Crystal record: LiPtO6Cl (P312)

This crystal was derived from LiNiO6I (P312; itself made from NaNiO6I by substitution) by replacing I by Cl, then replacing Ni by Pt.

Method
VASP relaxed the cell in PBE, with PBE PAW potentials (Li_sv, O, Cl, Pt), a 520 eV cutoff, Gaussian smearing of 0.02 eV. That geometry also served for the hybrid HSE06 (VASP) and r2SCAN (VASP). A copy was also relaxed with the machine-learned potential PET-OMAD-S.

Computing times, on virtual CPUs of a shared server
Method | k-points | One run
PBE (VASP) | 7×7×6 | 98 s on 1 CPU
r2SCAN (VASP) | 7×7×6 | 1.9 min on 6 CPUs
HSE06 (VASP) | 4×4×3 | 3.1 min on 8 CPUs
PET-OMAD-S | n/a | under 1 s on 1 CPU
One run is the wall time to compute the 9-atom cell from scratch, at fixed geometry with those k-points, plus any analysis of its bands, orbitals and charges, which differs between methods.

Spin-orbit coupling is left out of the properties listed below, though the crystal holds Pt.

Structure
The crystal is trigonal, P312 (No. 149), with a = 4.924 Å, c = 4.717 Å. Its sites are Li 1c (1/3, 2/3, 0); O 6l (0.3002, 0.2882, 0.286); Pt 1f (2/3, 1/3, 1/2); Cl 1b (0, 0, 1/2). Li has 6 O at 2.24 Å; Pt has 6 O at 1.98 Å; Cl has 6 O at 1.77 Å.

Stability
At 0 K, PBE finds no imaginary vibration at the zone centre.

Properties
Property | Method and value
Band gap (eV) | PBE gives 0.88, HSE06 gives 2.53, r2SCAN gives 1.20
Formation energy (eV/atom) | PBE gives −0.177
Volume per atom (Å³) | PBE gives 11.01, PET-OMAD-S gives 10.55
Bulk modulus (GPa) | PBE gives 74, PET-OMAD-S gives 81
Harmonic-mean electron mass (m_e) | PBE gives 1.538
Harmonic-mean hole mass (m_e) | PBE gives 1.73
Shear modulus (GPa) | PBE gives 30, PET-OMAD-S gives 28
Highest TO phonon at Γ (cm⁻¹) | PBE gives 693, PET-OMAD-S gives 710

In PBE the gap is indirect; the valence edge is mainly O p and Pt d. Local-orbital RPBE in the program SIESTA disagrees on the formation energy, giving −0.036 eV/atom.